Relaxed structures: InGa3As2Sb2

The amount of Sn in InGa3As2Sb2 was varied, by putting it in place of one As atom (next to 3 Ga and 1 In) in cells of 32 and 16 atoms. In each cell the atoms and the lattice relaxed.

InGa3As2Sb2 (Cm), relaxed in r2SCAN (VASP):
{"group": "Cm", "cell": {"a": 14.091, "b": 4.258, "c": 7.358, "beta": 99.91}, "sites": [["As", "2a", 0.0537, 0.5, 0.1903], ["As", "2a", 0.3167, 0, 0.4456], ["Ga", "2a", 0.0051, 0, 0.0118], ["Ga", "2a", 0.2556, 0, 0.7356], ["Ga", "2a", 0.4947, 0, 0.4903], ["In", "2a", 0.2443, 0.5, 0.2624], ["Sb", "2a", 0.0644, 0, 0.6841], ["Sb", "2a", 0.3155, 0.5, 0.9299]]}

InGa3As2Sb2 (Cm), relaxed in GAM (VASP):
{"group": "Cm", "cell": {"a": 14.507, "b": 4.382, "c": 7.582, "beta": 99.9}, "sites": [["As", "2a", 0.1836, 0.5, 0.5539], ["As", "2a", 0.4452, 0, 0.8096], ["Ga", "2a", 0.0048, 0.5, 0.51], ["Ga", "2a", 0.2449, 0.5, 0.264], ["Ga", "2a", 0.4958, 0.5, 0.9891], ["In", "2a", 0.2548, 0, 0.7376], ["Sb", "2a", 0.185, 0, 0.0699], ["Sb", "2a", 0.4359, 0.5, 0.316]]}

Sn substituting for As (next to 3 Ga and 1 In) in InGa3As2Sb2 (Cm), 12.5% Sn, relaxed in r2SCAN (VASP):
32
Lattice="-7.0733 -6.4071 -0.0253 -5.8056 2.1273 -7.3343 8.3132 -2.1135 -7.2724" pbc="T T T"
Ga -4.501 -6.388 -14.517
As -4.034 -4.265 -13.236
In -1.422 -4.27 -12.717
As -0.658 -2.131 -11.372
Ga 1.802 -2.139 -11.061
Ga -5.237 -4.287 -11.044
Sb -4.535 -6.44 -9.653
Sb -4.527 -2.112 -9.684
Sb 2.526 -4.238 -9.582
Ga -8.918 -4.272 -9.265
Ga -1.906 -2.154 -9.266
Ga -1.918 -6.395 -9.217
Sb -8.329 -2.106 -7.881
Sb -1.281 -0.035 -7.851
Sb -1.255 -4.263 -7.822
Sb 5.803 -2.119 -7.791
Ga -5.744 -2.052 -7.3
Ga 1.293 -0.074 -7.256
Ga 1.316 -4.266 -7.189
Sn -5.302 -4.264 -5.957
As -5.284 0.021 -5.955
As 1.771 -2.148 -5.923
In -2.614 -4.254 -5.352
In 4.369 -2.117 -5.377
In -2.68 0.002 -5.41
As -9.001 -4.278 -4.05
As -1.875 -6.415 -4.043
As -1.855 -2.101 -4.043
Ga -6.554 -4.276 -3.662
Ga 0.594 -2.083 -3.727
Sb -5.757 -6.393 -2.276
Ga -3.147 -2.117 -1.965

Sn substituting for As (next to 3 Ga and 1 In) in InGa3As2Sb2 (Cm), 12.5% Sn, relaxed in PBEsol (VASP):
32
Lattice="-7.048 -6.3854 -0.0245 -5.7835 2.1194 -7.3098 8.2825 -2.1044 -7.2485" pbc="T T T"
Ga -4.481 -6.363 -14.467
As -4.018 -4.249 -13.193
In -1.417 -4.256 -12.676
As -0.657 -2.123 -11.336
Ga -5.214 -4.275 -11.006
Ga 1.795 -2.133 -11.024
Sb -4.513 -2.106 -9.652
Sb -4.52 -6.42 -9.619
Sb 2.514 -4.222 -9.548
Ga -1.914 -6.373 -9.182
Ga -8.884 -4.254 -9.233
Ga -1.902 -2.145 -9.233
Sb -8.297 -2.097 -7.852
Sb -1.251 -4.246 -7.793
Sb 5.783 -2.111 -7.763
Sb -1.278 -0.032 -7.822
Ga -5.72 -2.044 -7.276
Ga 1.315 -4.249 -7.164
Ga 1.29 -0.074 -7.234
Sn -5.288 -4.25 -5.937
As 1.764 -2.138 -5.904
As -5.263 0.019 -5.936
In 4.352 -2.109 -5.362
In -2.671 0.001 -5.392
In -2.609 -4.239 -5.339
As -1.868 -6.392 -4.034
As -8.969 -4.265 -4.037
As -1.847 -2.096 -4.033
Ga 0.596 -2.073 -3.712
Ga -6.53 -4.262 -3.647
Sb -5.734 -6.37 -2.265
Ga -3.14 -2.108 -1.96

Sn substituting for As (next to 3 Ga and 1 In) in InGa3As2Sb2 (Cm), 12.5% Sn, relaxed in GAM (VASP):
32
Lattice="-7.2987 -6.6111 -0.0177 -5.9831 2.1964 -7.5633 8.5878 -2.1819 -7.5155" pbc="T T T"
Ga -4.638 -6.59 -14.98
As -4.139 -4.401 -13.653
In -1.448 -4.4 -13.126
As -0.668 -2.196 -11.737
Ga -5.389 -4.423 -11.393
Ga 1.876 -2.208 -11.415
Sb -4.668 -6.644 -9.955
Sb -4.66 -2.18 -9.983
Sb 2.62 -4.375 -9.89
Ga -9.204 -4.404 -9.551
Ga -1.954 -2.216 -9.564
Ga -1.968 -6.6 -9.518
Sb -1.284 -4.397 -8.083
Sb -8.593 -2.173 -8.121
Sb -1.315 -0.03 -8.1
Sb 5.992 -2.181 -8.046
Ga -5.929 -2.107 -7.533
Ga 1.335 -0.097 -7.5
Ga 1.364 -4.403 -7.424
Sn -5.458 -4.402 -6.137
As 1.848 -2.221 -6.107
As -5.438 0.026 -6.136
In 4.53 -2.185 -5.557
In -2.751 0.004 -5.585
In -2.659 -4.39 -5.533
As -1.937 -6.618 -4.168
As -9.291 -4.409 -4.175
As -1.921 -2.168 -4.171
Ga -6.765 -4.416 -3.759
Ga 0.613 -2.16 -3.846
Sb -5.95 -6.603 -2.341
Ga -3.244 -2.181 -2.017

Sn substituting for As (next to 3 Ga and 1 In) in InGa3As2Sb2 (Cm), 25% Sn, relaxed in r2SCAN (VASP):
16
Lattice="7.1434 -2.1506 0.011 -1.2844 4.3111 7.2723 -1.2849 -4.2929 7.2615" pbc="T T T"
In 3.168 -2.151 1.897
As 3.93 -0.011 3.282
Ga 6.348 0.002 3.642
Sb 0.019 0.015 4.971
Ga 2.634 0.006 5.353
Sb 3.334 -2.121 6.742
Sb 3.317 2.134 6.741
Ga -1.242 0.093 7.332
Ga -1.244 4.235 7.338
Sn -0.741 -2.141 8.633
As -0.746 2.162 8.643
In 1.957 -2.131 9.2
As 2.712 0.029 10.521
Ga 5.167 0.017 10.849
Sb -1.236 -0.001 12.236
Ga 1.431 0.016 12.619

Sn substituting for As (next to 3 Ga and 1 In) in InGa3As2Sb2 (Cm), 25% Sn, relaxed in PBEsol (VASP):
16
Lattice="7.1154 -2.1345 0.0153 -1.2735 4.2836 7.2512 -1.2816 -4.2813 7.2485" pbc="T T T"
In 3.155 -2.137 1.894
As 3.919 -0.008 3.275
Ga 6.336 -0.002 3.636
Sb 0.016 0.009 4.967
Ga 2.619 0.001 5.34
Sb 3.321 -2.112 6.734
Sb 3.311 2.12 6.726
Ga -1.234 0.082 7.318
Ga -1.23 4.208 7.31
Sn -0.742 -2.14 8.615
As -0.736 2.146 8.622
In 1.945 -2.13 9.18
As 2.704 0.022 10.494
Ga 5.153 0.013 10.826
Sb -1.224 -0.013 12.206
Ga 1.429 0.007 12.591

Sn substituting for As (next to 3 Ga and 1 In) in InGa3As2Sb2 (Cm), 25% Sn, relaxed in GAM (VASP):
16
Lattice="7.3689 -2.221 0.0109 -1.3263 4.449 7.5154 -1.3277 -4.4394 7.5095" pbc="T T T"
In 3.279 -2.225 1.96
As 4.048 -0.009 3.389
Ga 6.543 -0.006 3.784
Sb 0.023 0.009 5.142
Ga 2.723 0.005 5.538
Sb 3.432 -2.194 6.965
Sb 3.413 2.203 6.968
Ga -1.296 0.098 7.574
Ga -1.297 4.36 7.573
Sn -0.757 -2.218 8.929
As -0.764 2.229 8.932
In 2.041 -2.206 9.508
As 2.786 0.024 10.874
Ga 5.324 0.015 11.213
Sb -1.282 -0.006 12.647
Ga 1.475 0.007 13.045
